Relaxed structures: LiInI4O12

Sheets with different numbers of (001) layers were taken from layered LiInI4O12, stacked as in the bulk. Each sheet stands free in vacuum, and its atoms and in-plane lattice relaxed.

LiInI4O12 (P-1), relaxed in HSE06+D3 (VASP):
{"group": "P-1", "cell": {"a": 4.865, "b": 6.494, "c": 8.575, "alpha": 95.08, "beta": 90.28, "gamma": 91.03}, "sites": [["I", "2i", 0.0111, 0.1913, 0.6603], ["I", "2i", 0.4923, 0.2846, 0.2604], ["In", "1c", 0, 0.5, 0], ["Li", "1a", 0, 0, 0], ["O", "2i", 0.1344, 0.2293, 0.8641], ["O", "2i", 0.1973, 0.9566, 0.609], ["O", "2i", 0.2392, 0.3699, 0.5782], ["O", "2i", 0.26, 0.7241, 0.8957], ["O", "2i", 0.2784, 0.487, 0.1929], ["O", "2i", 0.2865, 0.0679, 0.1884]]}

LiInI4O12 (P-1), relaxed in rVV10 (our DFT code):
{"group": "P-1", "cell": {"a": 4.893, "b": 6.518, "c": 8.646, "alpha": 85.35, "beta": 89.09, "gamma": 89.4}, "sites": [["I", "2i", 0.0174, 0.8011, 0.6571], ["I", "2i", 0.4897, 0.7204, 0.2643], ["In", "1c", 0, 0.5, 0], ["Li", "1a", 0, 0, 0], ["O", "2i", 0.152, 0.7705, 0.863], ["O", "2i", 0.2158, 0.0402, 0.5983], ["O", "2i", 0.2499, 0.6164, 0.5694], ["O", "2i", 0.2557, 0.2635, 0.8994], ["O", "2i", 0.2753, 0.9387, 0.1917], ["O", "2i", 0.2765, 0.5059, 0.1951]]}

LiInI4O12 (P-1), relaxed in r2SCAN+D3(BJ) (our DFT code):
{"group": "P-1", "cell": {"a": 4.846, "b": 6.487, "c": 8.563, "alpha": 85.65, "beta": 89.84, "gamma": 88.99}, "sites": [["I", "2i", 0.0131, 0.8009, 0.6584], ["I", "2i", 0.4915, 0.7218, 0.2606], ["In", "1c", 0, 0.5, 0], ["Li", "1a", 0, 0, 0], ["O", "2i", 0.1414, 0.7666, 0.863], ["O", "2i", 0.2066, 0.0354, 0.606], ["O", "2i", 0.243, 0.6185, 0.5737], ["O", "2i", 0.2533, 0.2681, 0.8966], ["O", "2i", 0.2814, 0.9374, 0.1862], ["O", "2i", 0.2826, 0.5127, 0.1904]]}

LiInI4O12 (P-1), relaxed in r2SCAN+D3(BJ)-ATM (our DFT code):
{"group": "P-1", "cell": {"a": 4.856, "b": 6.498, "c": 8.578, "alpha": 85.56, "beta": 89.88, "gamma": 88.96}, "sites": [["I", "2i", 0.0134, 0.8016, 0.6586], ["I", "2i", 0.4914, 0.7211, 0.26], ["In", "1c", 0, 0.5, 0], ["Li", "1a", 0, 0, 0], ["O", "2i", 0.1404, 0.7667, 0.8632], ["O", "2i", 0.2057, 0.036, 0.6065], ["O", "2i", 0.2428, 0.6195, 0.5743], ["O", "2i", 0.2532, 0.2689, 0.8966], ["O", "2i", 0.282, 0.9369, 0.1857], ["O", "2i", 0.2827, 0.5127, 0.19]]}

A sheet of LiInI4O12 (P-1), 1 layer, relaxed in HSE06+D3 (VASP):
18
Lattice="4.8291 -0.0251 0 -0.101 6.4588 0 0 0 20.4206" pbc="T T F"
O 1.099 2.869 6.715
O 1.212 0.104 6.822
I 0.169 1.472 7.302
I 2.419 4.792 7.968
O 3.415 3.385 8.577
O 3.444 6.104 8.598
O 0.635 1.558 9.071
O 1.181 4.77 9.272
Li 0 0 10.21
In -0.051 3.229 10.21
O 3.547 1.663 11.148
O 4.093 4.875 11.349
O 1.284 0.33 11.823
O 1.313 3.049 11.843
I 2.309 1.641 12.452
I 4.56 4.962 13.119
O 3.517 6.33 13.598
O 3.629 3.565 13.706

A sheet of LiInI4O12 (P-1), 1 layer, relaxed in rVV10 (our DFT code):
18
Lattice="4.8472 -0.0095 0 -0.0803 6.514 0 0 0 20.4206" pbc="T T F"
O 1.078 2.99 6.631
O 1.245 0.143 6.687
I 0.161 1.525 7.245
I 2.418 4.866 7.929
O 3.415 3.375 8.544
O 3.502 6.2 8.568
O 0.706 1.571 9.064
O 1.165 4.884 9.301
Li 0 0 10.21
In -0.04 3.257 10.21
O 3.602 1.621 11.119
O 4.061 4.933 11.357
O 1.265 0.305 11.852
O 1.352 3.129 11.876
I 2.349 1.638 12.491
I 4.606 4.979 13.175
O 3.521 6.361 13.734
O 3.689 3.514 13.789

A sheet of LiInI4O12 (P-1), 1 layer, relaxed in r2SCAN+D3(BJ) (our DFT code):
18
Lattice="4.8044 -0.0149 0 -0.087 6.4662 0 0 0 20.4206" pbc="T T F"
O 1.051 2.921 6.694
O 1.204 0.132 6.779
I 0.139 1.495 7.291
I 2.398 4.818 7.969
O 3.356 3.372 8.61
O 3.424 6.134 8.63
O 0.651 1.567 9.069
O 1.122 4.815 9.263
Li 0 0 10.21
In -0.043 3.233 10.21
O 3.596 1.636 11.158
O 4.066 4.884 11.352
O 1.294 0.317 11.791
O 1.361 3.079 11.81
I 2.32 1.634 12.451
I 4.579 4.956 13.13
O 3.514 6.319 13.642
O 3.666 3.53 13.727

A sheet of LiInI4O12 (P-1), 1 layer, relaxed in r2SCAN+D3(BJ)-ATM (our DFT code):
18
Lattice="4.8111 -0.0166 0 -0.0892 6.4725 0 0 0 20.4206" pbc="T T F"
O 1.055 2.922 6.695
O 1.207 0.133 6.781
I 0.142 1.496 7.291
I 2.401 4.82 7.971
O 3.361 3.375 8.61
O 3.428 6.137 8.63
O 0.65 1.569 9.07
O 1.124 4.817 9.264
Li 0 0 10.21
In -0.045 3.236 10.21
O 3.598 1.639 11.156
O 4.072 4.887 11.35
O 1.294 0.319 11.79
O 1.36 3.081 11.811
I 2.321 1.636 12.449
I 4.58 4.96 13.13
O 3.515 6.323 13.639
O 3.667 3.534 13.725

A sheet of LiInI4O12 (P-1), 2 layers, relaxed in HSE06+D3 (VASP):
36
Lattice="4.8548 -0.0202 0 -0.0948 6.4672 0 0 0 29.037" pbc="T T F"
O 1.184 2.871 6.743
O 1.281 0.104 6.854
I 0.245 1.48 7.329
I 2.504 4.811 7.988
O 3.514 3.409 8.585
O 3.525 6.123 8.624
O 0.698 1.567 9.101
O 1.27 4.778 9.294
In 0.021 3.264 10.217
Li 4.811 0.034 10.265
O 3.644 1.699 11.132
O 4.196 4.883 11.402
O 1.447 0.302 11.852
O 1.376 3.024 11.862
I 2.423 1.655 12.46
I -0.064 4.994 13.141
O 3.955 -0.009 13.587
O 3.698 3.752 13.843
O 1.2 2 15.194
O 0.943 5.761 15.45
I 0.107 0.778 15.896
I 2.475 4.096 16.577
O 3.522 2.728 17.175
O 3.451 5.449 17.186
O 0.702 0.869 17.635
O 1.255 4.052 17.905
In 0.023 2.508 18.82
Li 0.088 5.717 18.772
O 3.629 0.973 19.743
O 4.2 4.184 19.936
O 1.279 6.096 20.413
O 1.385 2.343 20.452
I 2.395 0.94 21.049
I 4.654 4.272 21.708
O 3.617 5.647 22.183
O 3.715 2.881 22.294

A sheet of LiInI4O12 (P-1), 2 layers, relaxed in rVV10 (our DFT code):
36
Lattice="4.8706 -0.0063 0 -0.0763 6.5177 0 0 0 29.037" pbc="T T F"
O 1.092 3.006 6.629
O 1.261 0.157 6.685
I 0.176 1.54 7.24
I 2.436 4.888 7.929
O 3.443 3.399 8.528
O 3.527 6.217 8.567
O 0.716 1.585 9.059
O 1.189 4.9 9.308
Li 4.829 0.027 10.224
In -0.036 3.281 10.191
O 3.629 1.658 11.082
O 4.095 4.933 11.383
O 1.36 0.278 11.86
O 1.342 3.1 11.878
I 2.401 1.652 12.487
I 4.78 4.986 13.159
O 3.795 6.5 13.669
O 3.669 3.718 13.912
O 1.263 2.093 15.125
O 1.06 5.829 15.368
I 0.151 0.824 15.878
I 2.531 4.159 16.55
O 3.59 2.71 17.159
O 3.571 5.533 17.177
O 0.836 0.878 17.654
O 1.302 4.153 17.955
In 0.096 2.536 18.846
Li 0.103 5.784 18.813
O 3.743 0.91 19.729
O 4.215 4.225 19.978
O 1.488 2.412 20.509
O 1.328 6.111 20.47
I 2.495 0.922 21.108
I 4.755 4.271 21.797
O 3.839 2.805 22.408
O 3.67 5.654 22.352

A sheet of LiInI4O12 (P-1), 2 layers, relaxed in r2SCAN+D3(BJ) (our DFT code):
36
Lattice="4.8263 -0.0181 0 -0.0914 6.476 0 0 0 29.037" pbc="T T F"
O 1.112 2.921 6.724
O 1.285 0.132 6.811
I 0.21 1.488 7.319
I 2.466 4.818 7.997
O 3.432 3.371 8.62
O 3.502 6.126 8.659
O 0.713 1.564 9.098
O 1.197 4.813 9.3
In 0.008 3.243 10.22
Li 0.014 0.013 10.264
O 3.655 1.647 11.133
O 4.137 4.855 11.408
O 1.417 0.267 11.827
O 1.388 3.027 11.845
I 2.409 1.62 12.464
I -0.063 4.954 13.156
O 3.805 6.425 13.609
O 3.668 3.699 13.874
O 1.205 2.063 15.163
O 0.976 5.813 15.428
I 0.109 0.826 15.881
I 2.463 4.142 16.573
O 3.484 2.735 17.192
O 3.455 5.494 17.21
O 0.735 0.906 17.629
O 1.218 4.115 17.904
In 0.038 2.537 18.817
Li 0.032 5.767 18.773
O 3.675 0.949 19.738
O 4.159 4.198 19.939
O 1.44 2.39 20.417
O 1.279 6.112 20.378
I 2.407 0.943 21.04
I 4.663 4.274 21.718
O 3.588 5.63 22.226
O 3.761 2.841 22.313

A sheet of LiInI4O12 (P-1), 2 layers, relaxed in r2SCAN+D3(BJ)-ATM (our DFT code):
36
Lattice="4.8345 -0.0214 0 -0.0959 6.4877 0 0 0 29.037" pbc="T T F"
O 1.139 2.927 6.724
O 1.305 0.137 6.815
I 0.232 1.496 7.318
I 2.486 4.831 7.998
O 3.457 3.385 8.616
O 3.523 6.139 8.658
O 0.727 1.575 9.1
O 1.218 4.823 9.3
In 0.021 3.256 10.219
Li 0.029 0.02 10.262
O 3.668 1.659 11.13
O 4.156 4.866 11.404
O 1.429 0.278 11.825
O 1.398 3.037 11.845
I 2.422 1.63 12.46
I -0.062 4.971 13.155
O 3.815 6.439 13.603
O 3.676 3.712 13.871
O 1.201 2.056 15.166
O 0.966 5.817 15.434
I 0.104 0.819 15.882
I 2.455 4.138 16.577
O 3.478 2.732 17.192
O 3.447 5.491 17.212
O 0.721 0.902 17.633
O 1.208 4.109 17.907
In 0.021 2.534 18.818
Li 0.013 5.77 18.775
O 3.659 0.946 19.737
O 4.149 4.194 19.937
O 1.42 2.384 20.421
O 1.258 6.117 20.379
I 2.391 0.938 21.039
I 4.644 4.272 21.719
O 3.572 5.631 22.222
O 3.738 2.842 22.313
